Relaxed structures: Al2PAs

One point defect at a time was put into strained Al2PAs: P-on-Al antisite (next to 3 As and 1 P); As-on-P antisite; As vacancy. The perfect cell has 36 atoms. Its lattice was held, and the atoms relaxed.

A neutral P-on-Al antisite (next to 3 As and 1 P) in Al2PAs (P3m1), under +1.2% of biaxial strain in the (0001) plane, 36-atom cell, relaxed in PBE (VASP):
{"group": "R3m", "cell": {"a": 12.033, "c": 19.434}, "sites": [["Al", "3a", 0, 0, 0.6129], ["Al", "3a", 0, 0, 0.9476], ["Al", "9b", 0.1104, 0.5552, 0.1073], ["Al", "9b", 0.1106, 0.5553, 0.7751], ["Al", "9b", 0.1109, 0.2217, 0.775], ["Al", "18c", 0.002, 0.3342, 0.614], ["As", "9b", 0.1048, 0.5524, 0.9031], ["As", "9b", 0.1109, 0.2217, 0.903], ["As", "9b", 0.1111, 0.2222, 0.5688], ["P", "3a", 0, 0, 0.0712], ["P", "3a", 0, 0, 0.2799], ["P", "3a", 0, 0, 0.4041], ["P", "3a", 0, 0, 0.7364], ["P", "18c", 0.0006, 0.3334, 0.7371]]}

A neutral As-on-P antisite in Al2PAs (P3m1), under +1.2% of biaxial strain in the (0001) plane, 36-atom cell, relaxed in PBE (VASP):
{"group": "R3m", "cell": {"a": 12.033, "c": 19.434}, "sites": [["Al", "3a", 0, 0, 0.2765], ["Al", "3a", 0, 0, 0.6134], ["Al", "3a", 0, 0, 0.9472], ["Al", "9b", 0.1056, 0.5528, 0.1094], ["Al", "9b", 0.1106, 0.5553, 0.7746], ["Al", "9b", 0.1111, 0.2222, 0.7749], ["Al", "18c", 0.0002, 0.3334, 0.9472], ["As", "3a", 0, 0, 0.4034], ["As", "9b", 0.1098, 0.5549, 0.9022], ["As", "9b", 0.1103, 0.5552, 0.237], ["As", "9b", 0.1111, 0.2221, 0.9031], ["P", "3a", 0, 0, 0.0704], ["P", "3a", 0, 0, 0.7368], ["P", "18c", 0.0002, 0.3343, 0.4036]]}

A neutral As vacancy in Al2PAs (P3m1), under +1.2% of biaxial strain in the (0001) plane, 36-atom cell, spin-polarized, relaxed in PBE (VASP):
{"group": "R3m", "cell": {"a": 12.033, "c": 19.434}, "sites": [["Al", "3a", 0, 0, 0.2219], ["Al", "3a", 0, 0, 0.5533], ["Al", "3a", 0, 0, 0.8808], ["Al", "9b", 0.1949, 0.0975, 0.0549], ["Al", "9b", 0.2216, 0.4433, 0.0585], ["Al", "9b", 0.222, 0.4441, 0.3916], ["Al", "18c", 0.0029, 0.3358, 0.8865], ["As", "3a", 0, 0, 0.3495], ["As", "3a", 0, 0, 0.6814], ["As", "18c", 0.0063, 0.339, 0.6815], ["P", "9b", 0.2184, 0.1092, 0.1794], ["P", "9b", 0.2217, 0.4433, 0.5158], ["P", "9b", 0.2221, 0.4441, 0.1822]]}
